Relaxed structures: CsK3Br4

The amount of Se in CsK3Br4 was varied, by putting it in place of one Br atom in cells of 32, 16 and 8 atoms. In each cell the atoms and the lattice relaxed.

Se substituting for Br in CsK3Br4 (Im-3m), 6.25% Se, spin-polarized, relaxed in PBE (GPAW):
{"group": "R-3m", "cell": {"a": 11.729, "c": 28.714}, "sites": [["Br", "3b", 0, 0, 0.5], ["Br", "6c", 0, 0, 0.2498], ["Br", "9d", 0, 0.5, 0.5], ["Br", "9e", 0, 0.5, 0], ["Br", "18h", 0.0002, 0.5001, 0.7506], ["Cs", "6c", 0, 0, 0.1256], ["Cs", "6c", 0, 0, 0.3752], ["K", "18h", 0.0002, 0.5001, 0.3739], ["K", "18h", 0.0003, 0.5002, 0.875], ["Se", "3a", 0, 0, 0]]}

Se substituting for Br in CsK3Br4 (Im-3m), 12.5% Se, spin-polarized, relaxed in PBE (GPAW):
{"group": "R-3m", "cell": {"a": 11.695, "c": 14.408}, "sites": [["Br", "3a", 0, 0, 0], ["Br", "9d", 0, 0.5, 0.5], ["Br", "9e", 0, 0.5, 0], ["Cs", "6c", 0, 0, 0.2486], ["K", "18h", 0.0006, 0.5003, 0.7503], ["Se", "3b", 0, 0, 0.5]]}

Se substituting for Br in CsK3Br4 (Im-3m), 25% Se, spin-polarized, relaxed in PBE (GPAW):
{"group": "R-3m", "cell": {"a": 11.8, "c": 7.044}, "sites": [["Br", "9d", 0, 0.5, 0.5], ["Cs", "3a", 0, 0, 0], ["K", "9e", 0, 0.5, 0], ["Se", "3b", 0, 0, 0.5]]}
